Crystal record: GaIn2B3Sb6 (P3m1)

GaIn2B3Sb6 was modelled from GaAl2B3N6 (P3m1; itself made from AlN by substitution) by replacing N by Sb, then replacing Al by In.

How was it computed?
The geometry is from r2SCAN (our DFT code, 500 eV cutoff) under symmetry constraints. Values from PBEsol (our DFT code) and the machine-learned potential PET-MAD-S 1.6 follow a separate relaxation.

Computing times, on virtual CPUs of a shared Intel Xeon (Granite Rapids) server
Method | k-points | One run
r2SCAN (our DFT code) | 9×9×2 | 4.4 min on 1 CPU
r2SCAN (VASP) | 9×9×2 | not given
PBEsol (our DFT code) | 9×9×2 | 2.4 min on 1 CPU
SCAN (VASP) | 9×9×2 | not given
HSEsol (VASP) | 5×5×1 | not given
PET-MAD-S 1.6 | n/a | under 1 s on 1 CPU
One run is the wall time to compute the 12-atom cell from scratch, at fixed geometry with those k-points, plus any analysis of its bands, orbitals and charges, which differs between methods.

A machine-learned potential finds that this structure, once disturbed, distorts and gains at least 75 meV per atom. The density of states is a broadened average over interpolated bands, and can be 20% or more from the value at the Fermi level itself.

Where are the atoms?
The crystal is trigonal (P3m1). Its primitive cell in POSCAR format:
GaIn2B3Sb6
1.0
4.0637 0 0
-2.0319 3.5193 0
0 0 20.9537
B Sb In Ga
3 6 2 1
Direct
0.3333 0.6667 0.6699
0.6667 0.3333 0.1542
0.3333 0.6667 0.0113
0.6667 0.3333 0.7024
0.3333 0.6667 0.902
0.6667 0.3333 0.3628
0.3333 0.6667 0.5607
0.6667 0.3333 0.0443
0.3333 0.6667 0.1871
0.6667 0.3333 0.8363
0.6667 0.3333 0.4955
0.3333 0.6667 0.3134

What does the calculation predict?
Method | Formation energy (eV/atom) | Volume per atom (Å³) | Bulk modulus (GPa) | Density of states within 0.4 eV of E_F (states/eV per atom)
r2SCAN | 0.319 | 24.97 | n/a | 0.20
PBEsol | 0.395 | 24.35 | n/a | 0.25
PET-MAD-S 1.6 | 0.291 | 24.68 | 59 | n/a

It has no band gap in r2SCAN.

What is known of its stability?
At 0 K, PET-MAD-S 1.6 finds no imaginary vibration in a supercell of 48 atoms. In r2SCAN it is unstable against its elements.